Relaxed structures: SiO2

In SiO2, every O atom was replaced by S or Se. Each began in the structure of SiO2, and the atoms and the lattice relaxed within its symmetry.

SiO2 (P63/mmc), unstable to distortion according to a learned potential, relaxed in PBE:
{"group": "P6_3/mmc", "cell": {"a": 5.276, "c": 8.612}, "sites": [["O", "2c", "1/3", "2/3", 0.25], ["O", "6g", 0, 0.5, 0], ["Si", "4f", "1/3", "2/3", 0.0624]]}

SiS2 (P63/mmc), unstable to distortion according to a learned potential, relaxed in PBE:
{"group": "P6_3/mmc", "cell": {"a": 6.933, "c": 11.303}, "sites": [["S", "2c", "1/3", "2/3", 0.25], ["S", "6g", 0, 0.5, 0], ["Si", "4f", "1/3", "2/3", 0.0623]]}

SiSe2 (P63/mmc), unstable to distortion according to a learned potential, relaxed in PBE:
{"group": "P6_3/mmc", "cell": {"a": 7.566, "c": 12.373}, "sites": [["Se", "2c", "1/3", "2/3", 0.25], ["Se", "6g", 0, 0.5, 0], ["Si", "4f", "1/3", "2/3", 0.0627]]}
